Computed properties of MgZnF4 (I41md)

This crystal was modelled from ZnF2 (P42/mnm) by replacing 50% of the Zn by Mg in an ordered pattern.

VASP relaxed the cell in PBEsol, with PBE PAW potentials (F, Mg, Zn), a 520 eV cutoff, Gaussian smearing of 0.02 eV. That geometry also served for the hybrid HSE06@PBE (GPAW) and GLLB-SC (GPAW). A copy was also relaxed with the machine-learned potential PET-MAD-S 1.6+D3(BJ).

Computing times, on virtual CPUs of a shared server
Method | k-points | One run
PBEsol (VASP) | 5×5×5 | not given
GLLB-SC (GPAW) | 5×5×5 | 1.9 min on 2 CPUs
HSE06@PBE (GPAW) | 3×3×3 | 2.6 min on 2 CPUs
PET-MAD-S 1.6+D3(BJ) | n/a | under 1 s on 1 CPU
One run is the wall time to compute the 12-atom cell from scratch, at fixed geometry with those k-points, plus any analysis of its bands, orbitals and charges, which differs between methods.

Tetragonal, I41md (No. 109), with a = 6.610 Å, c = 6.197 Å
F 8b (0.302, 0, 0.745), 8b (0.304, 0, 0.256)
Mg 4a (0, 0, 0.752)
Zn 4a (0, 0, 0.248)

Mg has 6 F at 2.00 Å; Zn has 6 F at 2.01 to 2.05 Å.

At 0 K, PET-MAD-S 1.6+D3(BJ) finds no imaginary vibration at the zone centre.

Property | Method and value
Band gap (eV) | PBEsol gives 4.55, HSE06@PBE gives 7.26, GLLB-SC gives 8.48
Formation energy (eV/atom) | PBEsol gives −2.933, PET-MAD-S 1.6+D3(BJ) gives −3.249
Volume per atom (Å³) | PBEsol gives 11.28, PET-MAD-S 1.6+D3(BJ) gives 11.08
Bulk modulus (GPa) | PET-MAD-S 1.6+D3(BJ) gives 109
Harmonic-mean electron mass (m_e) | PBEsol gives 0.488, GLLB-SC gives 0.591

In PBEsol the gap is indirect; the valence edge is mainly F p and Zn d; the conduction edge is mainly Zn s and F s.